Crystal record: Hf2SiGeO8 (P-1)

Hf2SiGeO8 was derived from Sn3GeO8 (C2/m; itself made from SnO2 by substitution) by replacing Sn by Hf, then replacing 33.3% of the Hf by Si in an ordered pattern.

We optimised the atoms and lattice with plane-wave PBE in GPAW, keeping the symmetry. We then ran the hybrid PBE0 (VASP) on the result. For comparison we relaxed it with the machine-learned potential MACE-MPA-0+D3(BJ).

Computing times, on virtual CPUs of a shared server
Method | k-points | One run
PBE (GPAW) | 5×5×5 | 3.4 min on 8 CPUs
TPSS (VASP) | 5×5×5 | not given
PBE0 (VASP) | 3×3×3 | not given
MACE-MPA-0+D3(BJ) | n/a | under 1 s on 1 CPU
One run is the wall time to compute the 12-atom cell from scratch, at fixed geometry with those k-points, plus any analysis of its bands, orbitals and charges, which differs between methods.

The crystal is triclinic (P-1). Its primitive cell in extended XYZ format, in Å:
12
Lattice="4.5119 -3.0699 -0.0138 4.5216 3.0844 -0.0058 -0.0286 0.0061 4.6584" pbc="T T T"
O 1.405 -0.161 1.37
O 3.634 -1.619 1.031
O 5.371 1.64 3.608
O 3.115 -0.198 3.102
O 5.89 0.218 1.537
O 3.56 1.668 0.749
O 5.444 -1.648 3.89
O 7.6 0.181 3.268
Ge 0 0 0
Si 2.242 -1.532 2.322
Hf 2.246 1.545 2.326
Hf 4.517 0.007 -0.01

Property | PBE | PBE0 | MACE-MPA-0+D3(BJ)
Band gap (eV) | 2.66 | 5.12 | n/a
Formation energy (eV/atom) | −2.650 | n/a | −2.987
Volume per atom (Å³) | 10.79 | n/a | 10.40
Bulk modulus (GPa) | n/a | n/a | 215

In PBE the gap is direct; the valence edge is mainly O p; the conduction edge is mainly Hf d and Ge s.

At 0 K, MACE-MPA-0+D3(BJ) finds no imaginary vibration at the zone centre. Its PBE energy of mixing from Hf3GeO8 and Si3GeO8 in the C2/m structure is +64 meV/atom.